Relaxed structures: BaSrTiSe4

One point defect at a time was put into BaSrTiSe4: Ti vacancy; Ba vacancy. The perfect cell has 28 atoms. Its lattice was held, and the atoms relaxed.

A neutral Ti vacancy in BaSrTiSe4 (P21/m), 28-atom cell, relaxed in r2SCAN:
27
Lattice="4.3292 0 8.525 -7.1254 7.069 -0.0006 -7.1254 -7.069 -0.0006" pbc="T T T"
Sr -9.223 1.418 0.31
Sr -2.097 2.117 0.31
Se -8.146 5.302 0.637
Ti -5.666 -5.339 1.672
Ti -5.666 1.805 1.672
Se -4.184 -3.554 2.207
Se -11.369 -0.089 2.227
Se -4.184 0.02 2.207
Se -4.243 3.623 2.228
Se -7.635 1.726 3.038
Se -0.509 1.808 3.039
Ba -6.858 -1.767 3.427
Ba -6.755 5.302 3.744
Ba -3.216 -5.134 4.935
Ba -3.216 1.6 4.935
Se -9.558 -1.767 5.383
Se -2.443 -1.767 6.207
Se -5.881 -2.985 6.253
Se -5.881 -0.55 6.253
Se 1.485 0.159 6.369
Se -5.641 3.375 6.369
Ti -4.252 5.302 6.844
Se -1.837 -5.469 7.907
Se -1.837 1.934 7.907
Sr -7.98 -1.767 8.14
Sr -0.248 -1.767 8.282
Se -3.279 -1.767 8.483

A neutral Ti vacancy in BaSrTiSe4 (P21/m), 28-atom cell, relaxed in PBEsol:
27
Lattice="4.1941 0 8.4395 -6.9694 6.8799 0.033 -6.9694 -6.8799 0.033" pbc="T T T"
Sr -9.022 1.424 0.344
Sr -2.052 2.016 0.311
Se -7.995 5.16 0.667
Ti -5.519 -5.192 1.705
Ti -5.519 1.752 1.705
Se -4.05 -3.415 2.248
Se -4.05 -0.025 2.248
Se -11.058 -0.109 2.295
Se -4.088 3.549 2.262
Se -0.506 1.727 3.036
Se -7.476 1.713 3.069
Ba -6.757 -1.72 3.402
Ba -6.619 5.16 3.709
Ba -3.164 -4.995 4.935
Ba -3.164 1.555 4.935
Se -9.381 -1.72 5.373
Se -5.814 -2.939 6.194
Se -2.487 -1.72 6.182
Se -5.814 -0.501 6.194
Se 1.362 0.192 6.273
Se -5.608 3.248 6.306
Ti -4.223 5.16 6.792
Se -1.785 -5.306 7.851
Se -1.785 1.866 7.851
Sr -7.829 -1.72 8.122
Sr -0.31 -1.72 8.219
Se -3.322 -1.72 8.449

A neutral Ba vacancy in BaSrTiSe4 (P21/m), 28-atom cell, relaxed in r2SCAN:
27
Lattice="4.3292 0 8.525 -7.1254 7.069 -0.0006 -7.1254 -7.069 -0.0006" pbc="T T T"
Sr -9.253 1.775 0.435
Sr -2.127 1.759 0.436
Se -8.053 -1.767 0.592
Se -7.923 5.302 0.64
Ti -5.709 -5.292 1.666
Ti -5.709 1.758 1.666
Se -11.311 -0.031 2.099
Se -4.185 3.566 2.099
Se -4.203 -3.512 2.189
Se -4.203 -0.022 2.189
Se -0.47 1.506 3.064
Se -7.596 2.029 3.063
Ba -6.687 5.302 3.682
Ba -3.191 -5.314 4.857
Ba -3.191 1.78 4.857
Se -9.532 -1.767 5.424
Se -2.288 -1.767 5.458
Se -5.705 -3.589 6.35
Se -5.705 0.054 6.35
Se 1.401 0.048 6.422
Se -5.725 3.486 6.421
Ti -4.244 -1.767 6.829
Ti -4.231 5.302 6.902
Se -1.937 -5.221 7.906
Se -1.937 1.686 7.906
Sr -7.761 -1.767 7.985
Sr -0.728 -1.767 8.182

A neutral Ba vacancy in BaSrTiSe4 (P21/m), 28-atom cell, relaxed in PBEsol:
27
Lattice="4.1941 0 8.4395 -6.9694 6.8799 0.033 -6.9694 -6.8799 0.033" pbc="T T T"
Sr -2.077 1.735 0.425
Sr -9.046 1.705 0.458
Se -7.939 -1.72 0.624
Se -7.782 5.16 0.685
Ti -5.564 -5.133 1.696
Ti -5.564 1.693 1.696
Se -4.05 -3.365 2.219
Se -11.02 -0.056 2.189
Se -4.05 -0.075 2.219
Se -4.05 3.496 2.156
Se -0.472 1.479 3.048
Se -7.441 1.961 3.081
Ba -6.56 5.16 3.674
Ba -3.124 -5.167 4.851
Ba -3.124 1.727 4.851
Se -9.341 -1.72 5.431
Se -2.272 -1.72 5.415
Se -5.686 -3.524 6.263
Se -5.686 0.084 6.263
Se 1.281 0.083 6.331
Se -5.688 3.357 6.364
Ti -4.221 -1.72 6.778
Ti -4.193 5.16 6.865
Se -1.893 -5.084 7.852
Se -1.893 1.644 7.852
Sr -7.629 -1.72 8.002
Sr -0.768 -1.72 8.123
